Computed properties of W2VSnS8 (P3m1)

The starting structure is that of SnS2 (P6_3mc), with 1/2 of the Sn replaced by W and 1/4 of the Sn replaced by V in one ordered arrangement.

The geometry is from rev-vdW-DF2 (VASP, 500 eV cutoff) under symmetry constraints. Single-point runs followed with the hybrid HSE06 (VASP) and rMS-RPBEl (VASP).

Computing times, on virtual CPUs of a shared Intel Xeon server
Method | k-points | One run
rev-vdW-DF2 (VASP) | 11×11×2 | not given
rMS-RPBEl (VASP) | 11×11×2 | not given
r2SCAN+rVV10 (VASP) | 11×11×2 | not given
HSE06 (VASP) | 10×10×2 | not given
PBEsol+DMFT (w2dynamics) | 12×12×2 | 11 min on 8 CPUs
One run is the wall time to compute the 12-atom cell from scratch, at fixed geometry with those k-points, plus any analysis of its bands, orbitals and charges, which differs between methods. HSE06 (VASP) takes its exact exchange from every second k-point along each axis. DMFT's k-points and times are for primitive cells, which can have fewer atoms, and one run covers its bands and all the iterations of its loop.

A machine-learned potential finds that this structure, once disturbed, distorts and gains at least 71 meV per atom. The formation energy's elemental references include the S8 molecule. HSE06 tends to make a metal's bands too wide and its moments too large, so a GGA is often nearer to measurement. rMS-RPBEl is a regularised meta-GGA “made simple”, meant for molecules on metals. The density of states is a broadened average over interpolated bands, and can be 20% or more from the value at the Fermi level itself. The spins were started parallel, and another order may lie lower.

data_W2VSnS8
_symmetry_space_group_name_H-M 'P3m1'
_symmetry_Int_Tables_number 156
_cell_length_a 3.351
_cell_length_b 3.351
_cell_length_c 23.493
_cell_angle_alpha 90
_cell_angle_beta 90
_cell_angle_gamma 120
loop_
_atom_site_label
_atom_site_fract_x
_atom_site_fract_y
_atom_site_fract_z
S1 0 0 0.3806
S2 0.6667 0.3333 0.128
S3 0.3333 0.6667 0.992
S4 0.3333 0.6667 0.2532
S5 0 0 0.8675
S6 0.6667 0.3333 0.6286
S7 0.3333 0.6667 0.5011
S8 0.3333 0.6667 0.7489
V1 0.6667 0.3333 0.8085
Sn1 0 0 0.0599
W1 0.6667 0.3333 0.3169
W2 0 0 0.5649

Method | Formation energy (eV/atom) | Spin moment per atom (μB) | Volume per atom (Å³) | Density of states within 0.4 eV of E_F (states/eV per atom)
rev-vdW-DF2 | −0.640 | 0.08 | 19.04 | 0.42
HSE06 | n/a | 0.09 | n/a | 0.27
rMS-RPBEl | n/a | 0.09 | n/a | 0.36

It has no band gap in rev-vdW-DF2, and the states at the Fermi level are mainly V d, W d and S p. It has none in HSE06 either. Dynamical mean-field theory (PBEsol+DMFT in w2dynamics; U = 4.9 eV and J = 0.64 eV on V d; a static U of 3 eV on S p) describes the paramagnet at 600 K. Such results depend on U and J, and some true Mott insulators stay metals. The paramagnet is a Fermi liquid. It has a mass enhancement of 1.4 and no large unscreened d moment.